Relaxed structures: Ga2PAs

The amount of Al in Ga2PAs was varied, by putting it in place of one Ga atom (site 4 of 4) in cells of 32 and 16 atoms. In each cell the atoms and the lattice relaxed.

Ga2PAs (Pmc21), relaxed in HSE06:
{"group": "Pmc2_1", "cell": {"a": 3.942, "b": 7.887, "c": 11.13}, "sites": [["As", "2a", 0, 0.2467, 0.3752], ["As", "2b", 0.5, 0.4997, 0.6251], ["Ga", "2a", 0, 0.0044, 0.0041], ["Ga", "2a", 0, 0.4946, 0.9958], ["Ga", "2b", 0.5, 0.2431, 0.7524], ["Ga", "2b", 0.5, 0.2435, 0.2475], ["P", "2a", 0, 0.2458, 0.875], ["P", "2b", 0.5, 0.0002, 0.625]]}

Al substituting for Ga (site 4 of 4) in Ga2PAs (Pmc21), 6.25% Al, relaxed in HSE06:
32
Lattice="7.8849 0 0 0 7.8882 0.0004 -3.9425 0.0006 11.1311" pbc="T T T"
Ga 0.001 3.989 0.047
Ga 3.941 3.989 0.047
As 0 1.947 1.389
As 3.943 1.947 1.389
P -0.001 5.95 1.393
P 3.943 5.95 1.393
Ga 1.971 1.922 2.81
Ga 5.914 1.922 2.811
Ga 1.971 5.971 2.755
Ga 5.914 5.97 2.757
As 1.971 3.948 4.173
As 5.914 3.947 4.175
P 1.971 7.886 4.174
P 5.914 7.887 4.175
Ga 0.001 0.034 5.52
Ga 3.941 0.034 5.52
Ga 0.001 3.902 5.612
Ga 3.941 3.902 5.612
P -0.001 1.938 6.958
P 3.943 1.938 6.958
As 0 5.942 6.956
As 3.943 5.942 6.956
Al -1.971 1.917 8.319
Ga 1.971 1.919 8.321
Ga -1.971 5.967 8.379
Ga 1.971 5.968 8.376
P -1.971 0.005 9.74
P 1.971 0.002 9.74
As -1.971 3.938 9.736
As 1.971 3.943 9.74
Ga 0 7.854 11.088
Ga 3.942 7.854 11.088

Al substituting for Ga (site 4 of 4) in Ga2PAs (Pmc21), 6.25% Al, relaxed in PBEsol:
32
Lattice="7.8542 0 0 0 7.8575 0.0004 -3.9271 0.0006 11.0761" pbc="T T T"
Ga 0 3.976 0.049
Ga 3.927 3.976 0.049
As 0 1.94 1.382
As 3.927 1.94 1.382
P -0.003 5.928 1.387
P 3.93 5.928 1.387
Ga 1.964 5.95 2.738
Ga 5.891 5.949 2.745
Ga 1.964 1.912 2.797
Ga 5.891 1.913 2.798
As 1.964 3.935 4.149
As 5.891 3.932 4.154
P 1.964 7.854 4.152
P 5.891 7.857 4.156
Ga 0.002 0.033 5.489
Ga 3.925 0.033 5.489
Ga 0.003 3.885 5.585
Ga 3.924 3.885 5.585
P 0.004 1.929 6.921
P 3.923 1.929 6.921
As 0 5.919 6.921
As 3.928 5.919 6.921
Al -1.964 1.908 8.277
Ga 1.964 1.909 8.279
Ga -1.964 5.946 8.339
Ga 1.964 5.946 8.336
P -1.964 0.001 9.697
P 1.964 0.002 9.693
As -1.964 3.926 9.691
As 1.964 3.927 9.691
Ga 0.002 7.822 11.033
Ga 3.925 7.822 11.033

Al substituting for Ga (site 4 of 4) in Ga2PAs (Pmc21), 6.25% Al, relaxed in r2SCAN:
32
Lattice="7.8661 0 0 0 7.8692 0.0004 -3.9331 0.0005 11.1024" pbc="T T T"
Ga 0 3.979 0.047
Ga 3.933 3.979 0.047
As 0 1.943 1.386
As 3.933 1.943 1.386
P -0.002 5.935 1.39
P 3.935 5.935 1.39
Ga 1.967 5.956 2.747
Ga 1.967 1.917 2.802
Ga 5.9 1.917 2.803
Ga 5.9 5.956 2.751
P 5.9 0 4.164
As 1.967 3.939 4.16
As 5.9 3.937 4.164
P 1.967 7.867 4.162
Ga 0.002 0.033 5.505
Ga 3.931 0.033 5.505
Ga 0.002 3.893 5.596
Ga 3.931 3.893 5.596
P 0.002 1.934 6.938
P 3.931 1.934 6.938
As 0 5.927 6.938
As 3.933 5.927 6.938
Al -1.967 1.913 8.298
Ga 1.967 1.914 8.299
Ga -1.967 5.953 8.358
Ga 1.967 5.953 8.354
P -1.967 0.002 9.717
P 1.967 0.001 9.715
As -1.967 3.931 9.713
As 1.967 3.934 9.715
Ga 0.001 7.834 11.06
Ga 3.932 7.834 11.06

Al substituting for Ga (site 4 of 4) in Ga2PAs (Pmc21), 12.5% Al, relaxed in HSE06:
16
Lattice="3.9428 0 0 0 -7.8886 -0.0009 0 -0.0013 -11.1317" pbc="T T T"
Ga 0 -3.899 -11.086
As 0 -5.942 -9.743
P 0 -1.94 -9.739
Ga 1.971 -1.919 -8.377
Ga 1.971 -5.968 -8.322
As 1.971 -3.942 -6.959
P 1.971 -0.003 -6.958
Ga 0 -7.857 -5.613
Ga 0 -3.987 -5.52
P 0 -5.952 -4.173
As 0 -1.948 -4.175
Al 1.971 -5.972 -2.815
Ga 1.971 -1.921 -2.752
P 1.971 -7.884 -1.392
As 1.971 -3.951 -1.395
Ga 0 -0.035 -0.043

Al substituting for Ga (site 4 of 4) in Ga2PAs (Pmc21), 12.5% Al, relaxed in PBEsol:
16
Lattice="3.9282 0 0 0 -7.8594 -0.0009 0 -0.0013 -11.0797" pbc="T T T"
Ga 0 -3.881 -11.031
As 0 -5.92 -9.698
P 0 -1.931 -9.691
Ga 1.964 -5.947 -8.282
Ga 1.964 -1.91 -8.338
As 1.964 -3.925 -6.928
P 1.964 -0.004 -6.926
Ga 0 -7.83 -5.592
Ga 0 -3.972 -5.495
P 0 -5.932 -4.161
As 0 -1.94 -4.156
Al 1.964 -5.952 -2.803
Ga 1.964 -1.912 -2.738
P 1.964 -7.858 -1.38
As 1.964 -3.934 -1.386
Ga 0 -0.037 -0.041

Al substituting for Ga (site 4 of 4) in Ga2PAs (Pmc21), 12.5% Al, relaxed in r2SCAN:
16
Lattice="3.9341 0 0 0 -7.871 -0.0008 0 -0.0011 -11.1051" pbc="T T T"
Ga 0 -3.889 -11.058
As 0 -5.928 -9.72
P 0 -1.936 -9.714
Ga 1.967 -1.915 -8.356
Ga 1.967 -5.954 -8.302
As 1.967 -3.933 -6.943
P 1.967 -0.003 -6.942
Ga 0 -7.841 -5.601
Ga 0 -3.976 -5.509
P 0 -5.938 -4.167
As 0 -1.944 -4.165
Al 1.967 -5.958 -2.808
Ga 1.967 -1.917 -2.745
P 1.967 -7.869 -1.386
As 1.967 -3.94 -1.39
Ga 0 -0.036 -0.04
